Computed properties of La2GaAl4Si (Amm2)

This crystal was built from La2GaAl5 (Amm2) by replacing 20% of the Al by Si in an ordered pattern.

Structure relaxed by r2SCAN in our DFT code. Relaxed separately: the hybrid HSE06 (our DFT code), PBEsol (our DFT code) and the machine-learned potential PET-MAD-S 1.6.

Computing times, on virtual CPUs of a shared AMD EPYC server
Method | k-points | One run
r2SCAN (our DFT code) | 8×7×7 | 93 s on 1 CPU
r2SCAN (GPAW) | 8×7×7 | not given
r2SCAN (VASP) | 8×7×7 | not given
PBEsol (our DFT code) | 8×7×7 | 67 s on 1 CPU
r2SCAN (our DFT code, second run) | 8×7×7 | 70 s on 1 CPU
HSE12s (our DFT code) | 7×6×6 | 97 s on 4 CPUs
HSE06 (our DFT code) | 7×6×6 | 2.9 min on 4 CPUs
PET-MAD-S 1.6 | n/a | under 1 s on 1 CPU
One run is the wall time to compute the 8-atom cell from scratch, at fixed geometry with those k-points, plus any analysis of its bands, orbitals and charges, which differs between methods.

HSE06 tends to make a metal's bands too wide and its moments too large, so a GGA is often nearer to measurement. The density of states is a broadened average over interpolated bands, and can be 20% or more from the value at the Fermi level itself.

data_La2GaAl4Si
_symmetry_space_group_name_H-M 'Amm2'
_symmetry_Int_Tables_number 38
_cell_length_a 4.5
_cell_length_b 6.655
_cell_length_c 11.537
_cell_angle_alpha 90
_cell_angle_beta 90
_cell_angle_gamma 90
loop_
_atom_site_label
_atom_site_fract_x
_atom_site_fract_y
_atom_site_fract_z
Si1 0.5 0 0.2003
Al1 0 0.2048 0.2651
Al2 0.5 0.2036 0.3966
Ga1 0 0 0.4707
La1 0 0 0.0011
La2 0.5 0 0.664

At 0 K, PBEsol finds no imaginary vibration at the zone centre.

Method | Formation energy (eV/atom) | Volume per atom (Å³) | Bulk modulus (GPa) | Density of states within 0.4 eV of E_F (states/eV per atom)
r2SCAN | −0.528 | 21.60 | n/a | 0.30
HSE06 | −0.564 | 21.45 | n/a | 0.23
PBEsol | −0.511 | 20.83 | n/a | 0.33
PET-MAD-S 1.6 | −0.531 | 21.65 | 58 | n/a

It has no band gap in r2SCAN. It has none in HSE12s or HSE06 either. r2SCAN-L in the program VASP has no result, as it failed a test of convergence.